Relaxed structures: SnS

A uniaxial stress strained SnS along [001]. Positive strain is tensile. The atoms and the rest of the lattice relaxed, so that the only stress is the imposed one.

SnS (Pnma), -0.5% uniaxial strain along [001], relaxed in rev-vdW-DF2 (VASP):
{"group": "Pnma", "cell": {"a": 11.359, "b": 4.034, "c": 4.295}, "sites": [["S", "4c", 0.1487, 0.75, 0.5235], ["Sn", "4c", 0.1208, 0.25, 0.1126]]}

SnS (Pnma), +0.5% uniaxial strain along [001], relaxed in rev-vdW-DF2 (VASP):
{"group": "Pnma", "cell": {"a": 11.333, "b": 4.018, "c": 4.338}, "sites": [["S", "4c", 0.1485, 0.75, 0.5241], ["Sn", "4c", 0.1204, 0.25, 0.1176]]}

SnS (Pnma), +1% uniaxial strain along [001], relaxed in rev-vdW-DF2 (VASP):
{"group": "Pnma", "cell": {"a": 11.32, "b": 4.011, "c": 4.359}, "sites": [["S", "4c", 0.1484, 0.75, 0.5243], ["Sn", "4c", 0.1203, 0.25, 0.1199]]}

SnS (Pnma), +1% uniaxial strain along [001], other dimensions held, relaxed in rev-vdW-DF2 (VASP):
{"group": "Pnma", "cell": {"a": 11.347, "b": 4.026, "c": 4.359}, "sites": [["S", "4c", 0.1486, 0.75, 0.5237], ["Sn", "4c", 0.1207, 0.25, 0.1199]]}
